Relaxed structures: Sc4CdZnO8

One point defect at a time was put into Sc4CdZnO8: O vacancy (next to 1 Cd and 3 Sc); Sc vacancy; Cd-on-Sc antisite. The perfect cell has 28 atoms. Its lattice was held, and the atoms relaxed.

A neutral O vacancy (next to 1 Cd and 3 Sc) in Sc4CdZnO8 (F-43m), 28-atom cell, relaxed in r2SCAN:
27
Lattice="-4.434 0 4.434 -4.434 0 -4.434 0 -8.8679 0" pbc="T T T"
O -3.462 -7.889 -3.436
Sc -3.353 -1.073 -3.291
O -3.27 -3.248 -3.22
O -5.635 -7.695 -1.188
Sc -5.52 -5.593 -1.179
O -1.214 -3.248 -1.164
O -3.283 -1.223 -1.151
Sc -3.35 -3.367 -1.084
Sc -1.143 -1.073 -1.081
O -0.998 -7.889 -0.972
O -3.498 -5.446 -0.936
O -5.448 -3.531 -0.907
Zn -4.428 -8.836 -0.006
O -3.527 -3.531 1.014
O -1.001 -0.989 1.001
Sc -1.094 -7.784 1.094
Sc -3.255 -5.593 1.086
Sc -5.576 -3.257 1.142
O -3.246 -7.695 1.201
O -1.182 -5.618 1.182
O -5.636 -1.199 1.202
Cd -6.308 -6.34 1.875
Cd -2.248 -2.255 2.248
O -3.229 -5.624 3.229
Sc -3.353 -7.768 3.353
O -3.487 -0.988 3.487
Zn -4.397 -4.428 4.397

A neutral O vacancy (next to 1 Cd and 3 Sc) in Sc4CdZnO8 (F-43m), 28-atom cell, relaxed in PBEsol:
27
Lattice="-4.4151 0 4.4151 -4.4151 0 -4.4151 0 -8.8303 0" pbc="T T T"
O -3.45 -7.857 -3.421
Sc -3.34 -1.068 -3.275
O -3.253 -3.236 -3.207
O -5.612 -7.661 -1.181
Sc -5.495 -5.57 -1.177
O -1.208 -3.236 -1.162
Sc -3.334 -3.354 -1.081
O -3.269 -1.22 -1.146
Sc -1.14 -1.068 -1.075
O -0.994 -7.857 -0.966
O -3.484 -5.423 -0.931
O -5.425 -3.516 -0.904
Zn -4.411 -8.798 -0.004
O -3.511 -3.516 1.01
O -0.999 -0.989 0.999
Sc -1.091 -7.754 1.091
Sc -3.238 -5.57 1.08
Sc -5.552 -3.238 1.137
O -3.234 -7.661 1.197
O -1.177 -5.596 1.177
O -5.613 -1.193 1.198
Cd -6.273 -6.305 1.858
Cd -2.242 -2.248 2.242
O -3.213 -5.599 3.213
Sc -3.341 -7.733 3.341
O -3.473 -0.983 3.473
Zn -4.376 -4.409 4.376

A neutral Sc vacancy in Sc4CdZnO8 (F-43m), 28-atom cell, spin-polarized, relaxed in r2SCAN:
27
Lattice="-4.434 0 4.434 -4.434 0 -4.434 0 -8.8679 0" pbc="T T T"
Sc -3.351 -1.115 -3.251
O -5.63 -7.683 -1.193
O -3.238 -0.97 -1.196
Sc -5.474 -5.542 -1.131
Sc -1.182 -1.115 -1.083
O -3.471 -5.489 -0.963
O -5.643 -3.471 -0.919
Zn -4.452 -0.001 0.018
O -7.653 -3.262 0.9
O -7.901 -7.895 0.966
Sc -3.303 -5.542 1.04
O -5.386 -5.425 0.952
O -0.984 -0.962 0.984
Sc -1.105 -7.758 1.105
Sc -5.566 -3.347 1.132
O -3.241 -7.683 1.196
O -1.157 -5.629 1.157
O -3.515 -3.471 1.209
O -5.651 -1.192 1.217
Cd -6.64 -6.646 2.206
Cd -2.228 -2.114 2.228
O -3.224 -5.653 3.224
O -5.334 -3.262 3.219
Sc -3.325 -7.765 3.325
O -5.4 -7.895 3.467
O -3.495 -0.956 3.495
Zn -4.406 -4.548 4.406

A neutral Sc vacancy in Sc4CdZnO8 (F-43m), 28-atom cell, spin-polarized, relaxed in PBEsol:
27
Lattice="-4.4151 0 4.4151 -4.4151 0 -4.4151 0 -8.8303 0" pbc="T T T"
O -3.456 -7.867 -3.452
Sc -3.341 -1.134 -3.241
O -5.61 -7.649 -1.187
O -3.226 -0.94 -1.189
Sc -5.454 -5.498 -1.133
Sc -1.174 -1.134 -1.074
O -0.963 -7.867 -0.96
O -3.454 -5.507 -0.961
O -5.606 -3.462 -0.911
Zn -4.439 -8.825 0.024
O -5.363 -5.408 0.947
O -7.613 -3.232 0.902
Sc -3.282 -5.498 1.039
O -0.989 -0.964 0.989
Sc -1.104 -7.726 1.104
O -1.147 -5.602 1.147
Sc -5.542 -3.33 1.127
O -3.229 -7.649 1.195
O -3.504 -3.462 1.19
O -5.629 -1.175 1.213
Cd -6.604 -6.627 2.189
Cd -2.227 -2.14 2.227
O -3.211 -5.63 3.211
O -5.317 -3.232 3.198
Sc -3.311 -7.729 3.311
O -3.478 -0.948 3.478
Zn -4.379 -4.489 4.379

A neutral Cd-on-Sc antisite in Sc4CdZnO8 (F-43m), 28-atom cell, spin-polarized, relaxed in r2SCAN:
28
Lattice="-4.434 0 4.434 -4.434 0 -4.434 0 -8.8679 0" pbc="T T T"
O -3.469 -7.897 -3.465
O -5.627 -7.685 -1.184
O -3.243 -1.066 -1.191
Sc -5.552 -5.543 -1.106
Cd -3.312 -3.308 -1.122
O -0.969 -7.897 -0.965
O -3.474 -5.503 -0.96
O -5.519 -3.483 -0.952
Zn -4.453 -8.843 0.019
O -5.404 -5.412 0.97
O -0.968 -0.969 0.968
Sc -1.108 -7.76 1.108
Sc -3.328 -5.543 1.118
O -3.482 -3.483 1.085
Sc -5.545 -3.332 1.111
O -7.668 -3.238 1.055
Sc -7.761 -1.107 1.099
O -3.25 -7.685 1.193
O -1.185 -5.626 1.185
O -5.627 -1.182 1.193
Cd -6.633 -6.673 2.199
Cd -2.218 -2.178 2.218
O -3.248 -5.649 3.248
O -5.488 -3.238 3.234
Sc -3.329 -7.76 3.329
Sc -5.533 -1.107 3.327
O -3.466 -0.95 3.466
Zn -4.424 -4.467 4.424

A neutral Cd-on-Sc antisite in Sc4CdZnO8 (F-43m), 28-atom cell, spin-polarized, relaxed in PBEsol:
28
Lattice="-4.4151 0 4.4151 -4.4151 0 -4.4151 0 -8.8303 0" pbc="T T T"
O -3.455 -7.863 -3.45
O -5.606 -7.652 -1.18
O -3.227 -1.046 -1.188
Sc -5.525 -5.522 -1.103
Cd -3.294 -3.295 -1.121
O -0.965 -7.863 -0.96
O -3.46 -5.496 -0.955
O -5.493 -3.463 -0.951
Zn -4.433 -8.805 0.018
O -5.381 -5.387 0.966
O -7.634 -3.227 1.047
O -0.966 -0.966 0.966
Sc -1.105 -7.727 1.105
Sc -3.312 -5.522 1.11
O -3.465 -3.463 1.078
Sc -5.522 -3.315 1.107
Sc -7.729 -1.101 1.1
O -3.235 -7.652 1.191
O -1.18 -5.603 1.18
O -5.605 -1.178 1.19
Cd -6.604 -6.645 2.189
Cd -2.211 -2.166 2.211
O -3.232 -5.624 3.232
O -5.462 -3.227 3.219
Sc -3.315 -7.727 3.315
Sc -5.515 -1.101 3.314
O -3.454 -0.947 3.454
Zn -4.407 -4.454 4.407
